Crystal record: BaInVF6 (P3m1)

The starting structure is a calculated one from the Alexandria database (agm005097522).

How was it computed?
Our DFT code relaxed the cell in PBEsol, with our DFT code's soft PAW datasets, plane waves to 420 eV, Gaussian smearing of 0.1 eV. That geometry also served for LDA+U (GPAW; U = 4.0 eV on Fe 3d, U = 3.25 eV on V 3d). A copy was also relaxed with the machine-learned potential MACE-MPA-0.

Computing times, on virtual CPUs of a shared AMD EPYC server
Method | k-points | One run
PBEsol (our DFT code) | 6×6×7 | 79 s on 1 CPU
LDA+U (GPAW) | 6×6×7 | not given
r2SCAN (our DFT code) | 6×6×7 | 55 s on 1 CPU
HLE17 (VASP) | 6×6×7 | not given
HSEsol (our DFT code) | 6×6×7 | 2.2 min on 8 CPUs
HSE06 (our DFT code) | 6×6×7 | 2.4 min on 8 CPUs
HSE06 (VASP) | 6×6×8 | not given
MACE-MPA-0 | n/a | under 1 s on 1 CPU
PBEsol+DMFT (w2dynamics) | 8×8×8 | not given
One run is the wall time to compute the 9-atom cell from scratch, at fixed geometry with those k-points, plus any analysis of its bands, orbitals and charges, which differs between methods. HSE06 (VASP) takes its exact exchange from every second k-point along each axis. DMFT's k-points and times are for primitive cells, which can have fewer atoms, and one run covers its bands and all the iterations of its loop.

Bulk BaInVF6 was computed with parallel spins. At its relaxed geometry under PBEsol, the lower of two antiparallel starts ends within 15 meV per magnetic atom, so the true order is left open.

Where are the atoms?
The crystal is trigonal (P3m1). Its primitive cell in POSCAR format:
BaInVF6
1.0
5.7527 0 0
-2.8764 4.982 0
0 0 4.605
F V In Ba
6 1 1 1
Direct
0.5069 0.4931 0.92
0.5069 0.0138 0.92
0.9862 0.4931 0.92
0.8345 0.1655 0.4688
0.8345 0.6689 0.4688
0.3311 0.1655 0.4688
0.6667 0.3333 0.6838
0.3333 0.6667 0.4528
0 0 0.9936

What does the calculation predict?
Property | Method and value
Band gap (eV) | PBEsol gives 0.00, LDA+U gives 2.37
Formation energy (eV/atom) | PBEsol gives −2.912
Spin moment per atom (μB) | PBEsol gives 0.22, LDA+U gives 0.22
Volume per atom (Å³) | PBEsol gives 14.66, MACE-MPA-0 gives 16.29

It has no band gap in PBEsol. Dynamical mean-field theory (PBEsol+DMFT in w2dynamics; U = 5.8 eV and J = 0.64 eV on V d; a static U of 12 eV on F p) describes the paramagnet at 600 K. Such results depend on U and J, and a gap is typically 0.6 eV off. The paramagnet is an insulator, whose states are 17% V d just below the gap and 95% just above. It has a gap of about 2.0 eV and unscreened d moments of up to 2.0 μB.

What is known of its stability?
At 0 K, PBEsol finds no imaginary vibration at the zone centre, though MACE-MPA-0 finds it unstable, with imaginary vibration at the zone centre (down to 53i cm⁻¹).